Orthorhombic CoCu3 from first principles

The starting structure is that of Cu (I4/mmm), with 1/4 of the Cu replaced by Co in one ordered arrangement.

Method
The geometry is from PBEsol (VASP, 500 eV cutoff) under symmetry constraints. Values from the machine-learned potential PET-OMat-S follow a separate relaxation.

Computing times, on virtual CPUs of a shared server
Method | k-points | One run
PBEsol (VASP) | 15×15×2 | 3.9 min on 12 CPUs
PET-OMat-S | n/a | under 1 s on 1 CPU
One run is the wall time to compute the 8-atom cell from scratch, at fixed geometry with those k-points, plus any analysis of its bands, orbitals and charges, which differs between methods.

A machine-learned potential finds that this structure, once disturbed, distorts and gains at least 42 meV per atom. The density of states is a broadened average over interpolated bands, and can be 20% or more from the value at the Fermi level itself. The spins were started parallel, and another order may lie lower.

Structure
data_CoCu3
_symmetry_space_group_name_H-M 'Cmme'
_symmetry_Int_Tables_number 67
_cell_length_a 2.67
_cell_length_b 4.078
_cell_length_c 16.422
_cell_angle_alpha 90
_cell_angle_beta 90
_cell_angle_gamma 90
loop_
_atom_site_label
_atom_site_fract_x
_atom_site_fract_y
_atom_site_fract_z
Co1 0 0.25 0.4412
Cu1 0 0.25 0.6852
Cu2 0 0.25 0.1888
Cu3 0 0.75 0.0629

Stability
At 0 K, PET-OMat-S finds it unstable, with imaginary vibration at the zone centre (down to 98i cm⁻¹). In PBEsol it is unstable against its elements.

Properties
Property | PBEsol | PET-OMat-S
Formation energy (eV/atom) | 0.084 | 0.077
Spin moment per atom (μB) | 0.42 | n/a
Volume per atom (Å³) | 11.18 | 11.64
Density of states at E_F (states/eV per atom) | 0.60 | n/a

It has no band gap in PBEsol, and the states at the Fermi level are mainly Co d and Cu d.